Crystal record: Cs2TcBr4I2 (I4/mmm)

The starting structure is a calculated one from the Alexandria database (agm004565444).

We optimised the atoms and lattice with plane-wave r2SCAN in our DFT code, keeping the symmetry. We then ran r2SCAN+SOC (our DFT code) on the result. For comparison we relaxed it with PBEsol (our DFT code).

Computing times, on virtual CPUs of a shared AMD EPYC server
Method | k-points | One run
r2SCAN (our DFT code) | 5×5×5 | 53 s on 1 CPU
r2SCAN (VASP) | 5×5×5 | not given
PBEsol (our DFT code) | 5×5×5 | 39 s on 1 CPU
r2SCAN+SOC (our DFT code) | 5×5×5 | 55 s on 2 CPUs
One run is the wall time to compute the 9-atom cell from scratch, at fixed geometry with those k-points, plus any analysis of its bands, orbitals and charges, which differs between methods.

The formation energy's elemental references include the Br2 molecule and the I2 molecule. The density of states is a broadened average over interpolated bands, and can be 20% or more from the value at the Fermi level itself.

The crystal is tetragonal (I4/mmm). Its primitive cell in POSCAR format:
Cs2TcBr4I2
1.0
-3.9725 3.9725 5.2556
3.9725 -3.9725 5.2556
3.9725 3.9725 -5.2556
Br Tc I Cs
4 1 2 2
Direct
0.2245 0.2245 0.449
0.7755 0.7755 0.551
0.2245 0.7755 0
0.7755 0.2245 0
0 0 0
0.2582 0.2582 0
0.7418 0.7418 0
0.75 0.25 0.5
0.25 0.75 0.5

Property | Method and value
Formation energy (eV/atom) | r2SCAN gives −1.203, PBEsol gives −1.084
Volume per atom (Å³) | r2SCAN gives 36.86, PBEsol gives 34.24
Bulk modulus (GPa) | PBEsol gives 13
Density of states at E_F (states/eV per atom) | r2SCAN gives 1.48, PBEsol gives 1.32, r2SCAN+SOC gives 1.28
Shear modulus (GPa) | PBEsol gives 6
Debye temperature from elasticity (K) | PBEsol gives 113

It has no band gap in r2SCAN, and the states at the Fermi level are mainly Tc d. The hybrid HSE06 in our DFT code has no result, as its electronic state failed the program's own checks. The hybrid HISS in our DFT code has no result, as its electronic state failed the program's own checks.

At 0 K, PBEsol finds no imaginary vibration at the zone centre.